Relaxed structures: InGaAl2O6

One point defect at a time was put into InGaAl2O6: O vacancy (3-fold site); Al-on-In antisite; Li interstitial. The perfect cell has 40 atoms. Its lattice was held, and the atoms relaxed.

A neutral O vacancy (3-fold site) in InGaAl2O6 (R3), 40-atom cell, relaxed in PBEsol (VASP):
39
Lattice="0 5.7983 4.4468 -5.0215 2.8992 -4.4468 -5.0215 -2.8992 4.4468" pbc="T T T"
Al -5.012 2.877 -2.414
O -4.098 1.73 -1.202
O -4.486 4.302 -1.151
O -6.47 2.683 -1.14
Al -4.955 5.86 -0.281
Al -7.5 1.456 -0.201
Al -2.575 1.453 -0.218
Ga -5.176 3.149 0.565
O -3.388 0.14 1.009
O -8.402 0.153 1.017
O -5.989 1.332 1.032
O -0.947 1.305 1.02
O -3.197 2.847 1.021
O -8.217 2.86 1.036
O -3.457 5.679 0.988
O -5.701 7.153 1.009
Al -5.011 0.02 1.955
Al -7.599 4.328 2.027
Al -2.501 4.328 1.952
In -7.522 1.416 2.699
In -2.51 1.438 2.666
In -5.009 5.777 2.659
O -4.077 -1.136 3.303
O -6.462 -0.255 3.305
O -4.493 1.361 3.295
O -6.627 3.201 3.311
O -1.572 3.172 3.325
O -3.953 4.101 3.297
O -8.983 4.182 3.291
O -6.981 5.698 3.294
O -1.996 5.695 3.29
Al -5.014 2.877 4.241
Ga -5.027 -0.036 4.768
Ga -2.504 4.339 4.764
Ga -7.507 4.368 4.808
O -5.881 1.593 5.474
O -3.434 2.773 5.472
O -5.685 4.296 5.471
In -5.048 2.948 7.15

A neutral Al-on-In antisite in InGaAl2O6 (R3), 40-atom cell, relaxed in PBEsol (VASP):
{"group": "R3", "cell": {"a": 10.043, "c": 13.34}, "sites": [["Al", "3a", 0, 0, 0.1481], ["Al", "3a", 0, 0, 0.6508], ["Al", "3a", 0, 0, 0.8543], ["Al", "9b", 0.0074, 0.5033, 0.6492], ["Al", "9b", 0.1689, 0.3397, 0.482], ["Ga", "3a", 0, 0, 0.3592], ["Ga", "9b", 0.165, 0.8312, 0.692], ["In", "9b", 0.0008, 0.5012, 0.8676], ["O", "9b", 0.0156, 0.3423, 0.0754], ["O", "9b", 0.0174, 0.8446, 0.0792], ["O", "9b", 0.0351, 0.679, 0.5835], ["O", "9b", 0.0354, 0.1801, 0.5824], ["O", "9b", 0.1516, 0.6694, 0.078], ["O", "9b", 0.1527, 0.1442, 0.7485], ["O", "9b", 0.1601, 0.0279, 0.2483], ["O", "9b", 0.1618, 0.4883, 0.5766]]}
